Crystal record: LaLuMn2Al6 (Fm-3m)

This crystal was derived from LaMnAl3 (Pm-3m) by replacing 50% of the La by Y in an ordered pattern, then replacing Y by Lu.

The geometry is from PBEsol (GPAW, 550 eV cutoff) under symmetry constraints. Single-point runs followed with the hybrid HSE06 (VASP). Values from the machine-learned potential MACE-MPA-0 and r2SCAN (VASP) follow a separate relaxation.

Computing times, on virtual CPUs of a shared AMD EPYC server
Method | k-points | One run
PBEsol (GPAW) | 6×6×6 | 1.8 min on 6 CPUs
r2SCAN (VASP) | 6×6×6 | not given
mBEEF (VASP) | 6×6×6 | not given
HSE06 (VASP) | 6×6×6 | not given
MACE-MPA-0 | n/a | under 1 s on 1 CPU
PBEsol+DMFT (w2dynamics) | 8×8×8 | not given
One run is the wall time to compute the 10-atom cell from scratch, at fixed geometry with those k-points, plus any analysis of its bands, orbitals and charges, which differs between methods. HSE06 (VASP) takes its exact exchange from every second k-point along each axis. DMFT's k-points and times are for primitive cells, which can have fewer atoms, and one run covers its bands and all the iterations of its loop.

A machine-learned potential finds that this structure, once disturbed, distorts and gains at least 16 meV per atom. The properties listed below are for a state with no moment on Mn. The formation energy's elemental references include antiferromagnetic fcc Mn. HSE06 tends to make a metal's bands too wide and its moments too large, so a GGA is often nearer to measurement. The density of states is a broadened average over interpolated bands, and can be 20% or more from the value at the Fermi level itself.

Property | PBEsol | HSE06 | MACE-MPA-0 | r2SCAN
Formation energy (eV/atom) | −0.217 | n/a | −0.254 | −0.180
Volume per atom (Å³) | 18.68 | n/a | 19.08 | 18.76
Bulk modulus (GPa) | 93 | n/a | 88 | 93
Density of states at E_F (states/eV per atom) | 0.37 | 0.21 | n/a | 0.31
Shear modulus (GPa) | 47 | n/a | 51 | 50
Debye temperature from elasticity (K) | 378 | n/a | 392 | 389
Highest phonon at Γ (cm⁻¹) | n/a | n/a | 449 | 519

It has no band gap in PBEsol, and the states at the Fermi level are mainly Mn d. It has none in HSE06 either. Dynamical mean-field theory (PBEsol+DMFT in w2dynamics; U = 6 eV and J = 0.76 eV on Mn d; no 4f states) describes the paramagnet at 600 K. Such results depend on U and J. The paramagnet is a Fermi liquid. It has a mass enhancement of 1.2 and no large unscreened d moment.

At 0 K, PBEsol in the program VASP finds a vibration that is very soft or unstable.

The crystal is cubic, Fm-3m (No. 225), with a = 9.074 Å. Its sites are Al 24d (0, 1/4, 1/4); Mn 8c (1/4, 1/4, 1/4); Lu 4a (0, 0, 0); La 4b (0, 0, 1/2).